CrMnO4 (P21/m)

The starting structure is that of CrO2 (Pnma), with 1/2 of the Cr replaced by Mn in one ordered arrangement.

We optimised the atoms and lattice with plane-wave PBEsol in VASP, keeping the symmetry. For comparison we relaxed it with the machine-learned potential MACE-MPA-0.

Computing times, on virtual CPUs of a shared server
Method | k-points | One run
PBEsol (VASP) | 6×9×3 | 2.3 min on 4 CPUs
MACE-MPA-0 | n/a | under 1 s on 1 CPU
One run is the wall time to compute the 12-atom cell from scratch, at fixed geometry with those k-points, plus any analysis of its bands, orbitals and charges, which differs between methods.

PBEsol often misses the gap of magnetic compounds like this one. The formation energy's elemental references include antiferromagnetic fcc Mn. Bulk CrMnO4 was computed with parallel spins. At its relaxed geometry under PBEsol, one antiparallel start ends about 45 meV per magnetic atom higher, and no other order was tried.

The crystal is monoclinic (P21/m). Its primitive cell in POSCAR format:
CrMnO4
1.0
-0.1109 0 -4.6262
0 -2.8706 0
-9.1173 0 -0.0043
O Cr Mn
8 2 2
Direct
0.3268 0.25 0.2736
0.164 0.25 0.7735
0.6732 0.75 0.7264
0.836 0.75 0.2265
0.7002 0.25 0.4646
0.7881 0.25 0.9703
0.2998 0.75 0.5354
0.2119 0.75 0.0297
0.4795 0.25 0.6392
0.5205 0.75 0.3608
0.0341 0.25 0.1349
0.9659 0.75 0.8651

Mn has 6 O at 1.88 to 1.91 Å; Cr has 6 O at 1.87 to 1.92 Å.

At 0 K, MACE-MPA-0 finds no imaginary vibration in a supercell of 48 atoms.

Property | Method and value
Formation energy (eV/atom) | PBEsol gives −1.832
Spin moment per atom (μB) | PBEsol gives 0.83
Volume per atom (Å³) | PBEsol gives 10.09, MACE-MPA-0 gives 10.62
Bulk modulus (GPa) | MACE-MPA-0 gives 103

It has no band gap in PBEsol.